Crystal record: Ca2InAgTe4 (P2/m)

This crystal was derived from Ca2ScAgTe4 (P2/m) by replacing Sc by In.

VASP relaxed the cell in r2SCAN, with PBE PAW potentials (Ca_sv, Ag, In_d, Te), a 500 eV cutoff, Gaussian smearing of 0.1 eV. A copy was also relaxed with PBEsol (VASP) and the machine-learned potential PET-MAD-S 1.6.

Computing times, on virtual CPUs of a shared Intel Xeon server
Method | k-points | One run
r2SCAN (VASP) | 5×9×5 | 3.8 min on 4 CPUs
PBEsol (VASP) | 5×9×5 | 3 min on 2 CPUs
MS2 (VASP) | 5×9×5 | 8.3 min on 4 CPUs
PET-MAD-S 1.6 | n/a | under 1 s on 1 CPU
One run is the wall time to compute the 8-atom cell from scratch, at fixed geometry with those k-points, plus any analysis of its bands, orbitals and charges, which differs between methods.

The density of states is a broadened average over interpolated bands, and can be 20% or more from the value at the Fermi level itself.

Method | Formation energy (eV/atom) | Volume per atom (Å³) | Bulk modulus (GPa) | Density of states at E_F (states/eV per atom)
r2SCAN | −0.981 | 30.26 | n/a | 0.18
PBEsol | −0.791 | 28.99 | n/a | 0.24
PET-MAD-S 1.6 | −1.013 | 30.08 | 42 | n/a

It has no band gap in r2SCAN, and the states at the Fermi level are mainly Te p and Ag d.

At 0 K, PET-MAD-S 1.6 finds no imaginary vibration in a supercell of 16 atoms.

The crystal is monoclinic (P2/m). Its primitive cell in extended XYZ format, in Å:
8
Lattice="7.5657 0 0.1007 0 4.4265 0 -2.5281 0 7.1944" pbc="T T T"
Ca 3.783 2.213 0.05
Ca 2.519 0 3.648
In -1.264 2.213 3.597
Ag 0 0 0
Te -0.09 0 5.401
Te 5.127 0 1.894
Te 1.094 2.213 1.849
Te 3.944 2.213 5.447